Relaxed structures: BeCu4O6

In BeCu4O6, every Cu atom was replaced by Ag or Au. Each began in the structure of BeCu4O6, and the atoms and the lattice relaxed within its symmetry.

BeAu4O6 (R-3m), held on the lattice of BeCu4O6, relaxed in PBE (VASP):
{"group": "R-3m", "cell": {"a": 6.016, "c": 12.348}, "sites": [["Au", "3a", 0, 0, 0], ["Au", "9e", 0, 0.5, 0], ["Be", "3b", 0, 0, 0.5], ["O", "18h", 0.0515, 0.5257, 0.241]]}
